Relaxed structures: Ta4Nb4Mo

Films of Ta4Nb4Mo were cut with (100) or (110) faces. Each has the bulk's composition, and bare surfaces. Indices refer to the conventional cell of the ordered crystal (I4/mmm). The in-plane lattice was held at the bulk's, and all atoms relaxed.

The (100) surface of Ta4Nb4Mo (I4/mmm), 9.8 Å film, relaxed in r2SCAN:
18
Lattice="9.8742 0 0 0 3.2695 0 0 0 21.1349" pbc="T T F"
Nb 0 0 6.582
Ta 3.379 0 6.679
Ta 6.495 0 6.679
Nb 1.645 1.635 8.058
Mo 4.937 1.635 8.105
Nb 8.23 1.635 8.058
Nb 0 0 9.667
Ta 3.318 0 9.691
Ta 6.556 0 9.691
Ta 1.619 1.635 11.444
Ta 8.255 1.635 11.444
Nb 4.937 1.635 11.468
Mo 0 0 13.03
Nb 3.293 0 13.077
Nb 6.582 0 13.077
Ta 1.558 1.635 14.456
Ta 8.316 1.635 14.456
Nb 4.937 1.635 14.553

The (100) surface of Ta4Nb4Mo (I4/mmm), 9.8 Å film, relaxed in PBEsol:
18
Lattice="9.791 0 0 0 3.2441 0 0 0 21.1349" pbc="T T F"
Nb 0 0 6.613
Ta 3.348 0 6.691
Ta 6.443 0 6.691
Nb 1.63 1.622 8.083
Mo 4.895 1.622 8.123
Nb 8.161 1.622 8.083
Nb 0 0 9.681
Ta 3.287 0 9.694
Ta 6.503 0 9.694
Ta 1.608 1.622 11.441
Ta 8.183 1.622 11.441
Nb 4.895 1.622 11.454
Mo 0 0 13.012
Nb 3.266 0 13.052
Nb 6.525 0 13.052
Ta 1.548 1.622 14.444
Ta 8.243 1.622 14.444
Nb 4.895 1.622 14.522

The (110) surface of Ta4Nb4Mo (I4/mmm), 13.8 Å film, relaxed in r2SCAN:
18
Lattice="7.1709 0.0007 0 -0.7457 3.1834 0 0 0 24.5576" pbc="T T F"
Nb 4.479 1.049 6.511
Nb 1.946 2.135 6.511
Ta 0 0 6.673
Ta 2.224 0.521 8.788
Mo -0.373 1.592 8.802
Ta 4.201 2.663 8.788
Ta 0 0 11.058
Nb 4.519 1.059 11.13
Nb 1.906 2.125 11.13
Nb 2.279 0.534 13.428
Nb 4.146 2.65 13.428
Ta -0.373 1.592 13.499
Mo 0 0 15.756
Ta 4.574 1.071 15.769
Ta 1.851 2.113 15.769
Ta -0.373 1.592 17.884
Nb 2.319 0.543 18.047
Nb 4.106 2.641 18.047

The (110) surface of Ta4Nb4Mo (I4/mmm), 13.8 Å film, relaxed in PBEsol:
18
Lattice="7.1108 -0.0004 0 -0.7399 3.1586 0 0 0 24.5576" pbc="T T F"
Nb 4.451 1.042 6.56
Nb 1.92 2.116 6.56
Ta 0 0 6.692
Ta 2.208 0.517 8.817
Mo -0.37 1.579 8.824
Ta 4.163 2.641 8.817
Ta 0 0 11.073
Nb 4.484 1.05 11.135
Nb 1.887 2.108 11.135
Nb 2.257 0.529 13.422
Nb 4.114 2.63 13.422
Ta -0.37 1.579 13.484
Mo 0 0 15.734
Ta 4.533 1.062 15.741
Ta 1.838 2.097 15.741
Ta -0.37 1.579 17.866
Nb 2.29 0.536 17.997
Nb 4.081 2.622 17.997
